Mo2Re (Fmmm)

The starting structure is that of Mo (Im-3m), with 1/3 of the Mo replaced by Re in one ordered arrangement.

How was it computed?
Structure relaxed by PBEsol in the program VASP. Relaxed separately: the machine-learned potential PET-OMat-S.

Computing times, on virtual CPUs of a shared server
Method | k-points | Work | Runs | Total CPU time
PBEsol (VASP) | 14×14×1 or 14×14×14 | 4 cells of 3 to 9 atoms, relaxed | 26 | 9.2 h
PET-OMat-S | n/a | 4 cells of 3 to 9 atoms, relaxed, some with phonons and elastic constants | 40 | under 20 s
This crystal was computed as one of a series. A total includes any relaxation, mostly from another method's geometry, and further runs for band edges, spin states, other properties or references, whose cells and meshes can differ.

The Fermi velocity is from interpolated bands, which at times puts it 10 to 20% too low. The density of states is a broadened average over interpolated bands, and can be 20% or more from the value at the Fermi level itself.

Where are the atoms?
data_Mo2Re
_symmetry_space_group_name_H-M 'Fmmm'
_symmetry_Int_Tables_number 69
_cell_length_a 3.103
_cell_length_b 4.41
_cell_length_c 13.236
_cell_angle_alpha 90
_cell_angle_beta 90
_cell_angle_gamma 90
loop_
_atom_site_label
_atom_site_fract_x
_atom_site_fract_y
_atom_site_fract_z
Mo1 0 0 0.166
Re1 0 0 0.5

What is known of its stability?
At 0 K, PET-OMat-S finds it unstable, with imaginary vibration in a supercell of 48 atoms (down to 34i cm⁻¹). In PBEsol it is unstable against its elements.

What does the calculation predict?
Property | PBEsol | PET-OMat-S
Formation energy (eV/atom) | 0.073 | 0.066
Volume per atom (Å³) | 15.09 | 15.55
Bulk modulus (GPa) | n/a | 277
Density of states at E_F (states/eV per atom) | 0.88 | n/a
Mean Fermi velocity (10⁵ m/s) | 6.5 | n/a

It has no band gap in PBEsol, and the states at the Fermi level are mainly Mo d and Re d.